Crystal record: Ta2CoNiSi2 (R3m)

The starting structure is that of NiSi2 (Fm-3m), with half of the Si replaced by Ta and half of the Ni replaced by Co in one ordered arrangement.

We optimised the atoms and lattice with plane-wave PBEsol in VASP, keeping the symmetry. For comparison we relaxed it with the machine-learned potential PET-OMat-S.

Computing times, on virtual CPUs of a shared server
Method | k-points | One run
PBEsol (VASP) | 11×11×11 | 3 min on 1 CPU
PET-OMat-S | n/a | under 1 s on 1 CPU
One run is the wall time to compute the 6-atom cell from scratch, at fixed geometry with those k-points, plus any analysis of its bands, orbitals and charges, which differs between methods.

The density of states is a broadened average over interpolated bands, and can be 20% or more from the value at the Fermi level itself. The properties listed below are for a state with no moment on Co or Ni. The k-mesh alone can make changes of about 3% in the density of states, so its trend here is hardly resolved.

The crystal is trigonal (R3m). Its primitive cell in JSON:
{"lattice_angstrom": [[-1.9766, 3.4235, 0.0], [-1.9766, -3.4235, 0.0], [0.0, 2.2824, 6.4627]], "species": ["Si", "Si", "Co", "Ni", "Ta", "Ta"], "fractional": [[0.1258, 0.8742, 0.6225], [0.6241, 0.3759, 0.1277], [0.4998, 0.5002, 0.5005], [0.9998, 0.0002, 0.0005], [0.3763, 0.6237, 0.871], [0.874, 0.126, 0.3779]]}

Property | PBEsol | PET-OMat-S
Formation energy (eV/atom) | −0.527 | −0.498
Volume per atom (Å³) | 14.58 | 14.97
Bulk modulus (GPa) | n/a | 195
Density of states at E_F (states/eV per atom) | 0.51 | n/a

It has no band gap in PBEsol, and the states at the Fermi level are mainly Ta d, Ni d and Co d.

At 0 K, PET-OMat-S finds no imaginary vibration in a supercell of 48 atoms.